Triclinic HfZrTi2Sn2S12 from first principles

HfZrTi2Sn2S12 was built from HfTiSnS6 (Cm; itself made from SnS2 by substitution) by replacing 50% of the Hf by Zr in an ordered pattern.

Method
Quantum ESPRESSO relaxed the cell in rev-vdW-DF2, with GBRV 1.5 ultrasoft PBE pseudopotentials, cutoffs of 60 Ry for the orbitals and 480 Ry for the density, and Gaussian smearing of 0.02 eV. That geometry also served for the hybrid HSE06+D3(BJ) (VASP).

Computing times, on virtual CPUs of a shared Intel Xeon server
Method | k-points | One run
rev-vdW-DF2 (Quantum ESPRESSO) | 4×4×3 | 8.4 min on 16 CPUs
r2SCAN+D3(BJ) (VASP) | 4×4×3 | not given
TASK (VASP) | 4×4×3 | not given
HSE06+D3(BJ) (VASP) | 2×2×2 | not given
One run is the wall time to compute the 18-atom cell from scratch, at fixed geometry with those k-points, plus any analysis of its bands, orbitals and charges, which differs between methods.

The formation energy's elemental references include the S8 molecule.

Structure
The crystal is triclinic, P1 (No. 1), with a = 6.817 Å, b = 7.161 Å, c = 9.363 Å, α = 112.5°, β = 97.7°, γ = 105.2°. Its sites are S (0.959, 0.837, 0.689), (0.958, 0.331, 0.688), (0.395, 0.666, 0.633), (0.395, 0.164, 0.632), (0.583, 0.320, 0.348), (0.586, 0.821, 0.351), (0.063, 0.174, 0.318), (0.063, 0.674, 0.318), (0.284, 0.345, 0.048), (0.284, 0.845, 0.048), (0.713, 0.659, 0.961), (0.712, 0.158, 0.960); Ti (0.322, 0.508, 0.350), (0.323, 0.006, 0.350); Sn (0.000, 0.002, 0.006), (0.999, 0.502, 0.005); Zr (0.682, 0.494, 0.646); Hf (0.678, 0.994, 0.649).

Properties
Band gap (eV): rev-vdW-DF2 gives 0.44, HSE06+D3(BJ) gives 1.26
Formation energy (eV/atom): rev-vdW-DF2 gives −1.191
Volume per atom (Å³): rev-vdW-DF2 gives 21.84

In rev-vdW-DF2 the gap is indirect; the valence edge is mainly S p; the conduction edge is mainly S p and Ti d.

Stability
At 0 K, the machine-learned potential PET-OMat-S+D3(BJ) finds no imaginary vibration in a supercell of 72 atoms.